Sc5HfAu4 (P4/mmm)

This crystal was built from Sc5HfCu4 (P4/mmm) by replacing Cu by Au.

Our DFT code relaxed the cell in r2SCAN, with our DFT code's soft PAW datasets, plane waves to 500 eV, Gaussian smearing of 0.1 eV. A copy was also relaxed with the hybrid HSE06 (our DFT code), PBEsol (our DFT code) and the machine-learned potential PET-OMat-S.

Computing times, on virtual CPUs of a shared AMD EPYC server
Method | k-points | One run
r2SCAN (our DFT code) | 11×11×2 | 75 s on 1 CPU
PBEsol (our DFT code) | 11×11×2 | 36 s on 1 CPU
MGGAC (VASP) | 11×11×2 | not given
r2SCAN+rVV10 (our DFT code) | 11×11×2 | 48 s on 1 CPU
HSE06 (our DFT code) | 10×10×2 | 52 s on 8 CPUs
PET-OMat-S | n/a | under 1 s on 1 CPU
One run is the wall time to compute the 10-atom cell from scratch, at fixed geometry with those k-points, plus any analysis of its bands, orbitals and charges, which differs between methods.

HSE06 tends to make a metal's bands too wide and its moments too large, so a GGA is often nearer to measurement. The density of states is a broadened average over interpolated bands, and can be 20% or more from the value at the Fermi level itself.

data_Sc5HfAu4
_symmetry_space_group_name_H-M 'P4/mmm'
_symmetry_Int_Tables_number 123
_cell_length_a 3.333
_cell_length_b 3.333
_cell_length_c 18.143
_cell_angle_alpha 90
_cell_angle_beta 90
_cell_angle_gamma 90
loop_
_atom_site_label
_atom_site_fract_x
_atom_site_fract_y
_atom_site_fract_z
Sc1 0 0 0
Sc2 0 0 0.1906
Sc3 0 0 0.3818
Au1 0.5 0.5 0.0949
Au2 0.5 0.5 0.2863
Hf1 0.5 0.5 0.5

Formation energy (eV/atom): r2SCAN gives −0.686, HSE06 gives −0.662, PBEsol gives −0.650, PET-OMat-S gives −0.644
Volume per atom (Å³): r2SCAN gives 20.15, HSE06 gives 20.35, PBEsol gives 19.56, PET-OMat-S gives 20.39
Bulk modulus (GPa): r2SCAN gives 104, PBEsol gives 105, PET-OMat-S gives 94
Density of states at E_F (states/eV per atom): r2SCAN gives 0.71, HSE06 gives 0.55, PBEsol gives 0.85
Shear modulus (GPa): r2SCAN gives 44, PBEsol gives 43, PET-OMat-S gives 33
Debye temperature from elasticity (K): r2SCAN gives 260, PBEsol gives 255, PET-OMat-S gives 227

It has no band gap in r2SCAN. It has none in HSE06 either.

At 0 K, PBEsol finds no imaginary vibration at the zone centre.